Relaxed structures: C6H8Cl2N2Pd

In C6H8Cl2N2Pd, every Pd atom was replaced by Ni or Pt. Each began in the structure of C6H8Cl2N2Pd, and the atoms and the lattice relaxed within its symmetry.

C6H8Cl2N2Pd (P2/c), relaxed in r2SCAN+rVV10:
{"group": "P2/c", "cell": {"a": 6.938, "b": 10.371, "c": 6.573, "beta": 116.31}, "sites": [["C", "4g", 0.278, 0.1149, 0.1786], ["C", "4g", 0.3894, 0.0006, 0.7141], ["C", "4g", 0.3903, 0.2302, 0.2154], ["Cl", "4g", 0.2295, 0.3473, 0.6596], ["H", "4g", 0.1056, 0.1167, 0.1239], ["H", "4g", 0.1586, 0.3633, 0.0308], ["H", "4g", 0.2256, 0.3624, 0.3062], ["H", "4g", 0.3059, 0.0918, 0.6886], ["N", "4g", 0.2852, 0.3542, 0.1886], ["Pd", "2f", 0.5, 0.4997, 0.25]]}

C6H8Cl2N2Ni (P2/c), relaxed in rVV10:
{"group": "P2/c", "cell": {"a": 6.728, "b": 10.207, "c": 6.701, "beta": 116.51}, "sites": [["C", "4g", 0.2694, 0.1104, 0.1826], ["C", "4g", 0.3854, 0.0075, 0.7157], ["C", "4g", 0.3867, 0.2278, 0.2183], ["Cl", "4g", 0.237, 0.357, 0.6729], ["H", "4g", 0.091, 0.1118, 0.1312], ["H", "4g", 0.1465, 0.3691, 0.0512], ["H", "4g", 0.2384, 0.3671, 0.3273], ["H", "4g", 0.2991, 0.1009, 0.6917], ["N", "4g", 0.2871, 0.3569, 0.2012], ["Ni", "2f", 0.5, 0.494, 0.25]]}

C6H8Cl2N2Pt (P2/c), relaxed in r2SCAN+rVV10:
{"group": "P2/c", "cell": {"a": 6.894, "b": 10.399, "c": 6.582, "beta": 115.72}, "sites": [["C", "4g", 0.2773, 0.1212, 0.1781], ["C", "4g", 0.3891, 0.0061, 0.2139], ["C", "4g", 0.39, 0.2362, 0.2149], ["Cl", "4g", 0.2298, 0.341, 0.6584], ["H", "4g", 0.1043, 0.1231, 0.1224], ["H", "4g", 0.1586, 0.3675, 0.0297], ["H", "4g", 0.2217, 0.3668, 0.303], ["H", "4g", 0.3053, 0.0849, 0.6881], ["N", "4g", 0.2843, 0.3602, 0.1871], ["Pt", "2f", 0.5, 0.4948, 0.75]]}

C6H8Cl2N2Pt (P2/c), relaxed in rVV10:
{"group": "P2/c", "cell": {"a": 6.856, "b": 10.43, "c": 6.653, "beta": 115.1}, "sites": [["C", "4g", 0.2754, 0.117, 0.1777], ["C", "4g", 0.3881, 0.0015, 0.2135], ["C", "4g", 0.389, 0.2323, 0.2149], ["Cl", "4g", 0.2264, 0.3383, 0.6582], ["H", "4g", 0.1011, 0.1186, 0.1221], ["H", "4g", 0.1544, 0.3642, 0.0332], ["H", "4g", 0.2193, 0.3632, 0.3055], ["H", "4g", 0.3034, 0.0898, 0.6871], ["N", "4g", 0.2817, 0.3568, 0.1885], ["Pt", "2f", 0.5, 0.4952, 0.75]]}
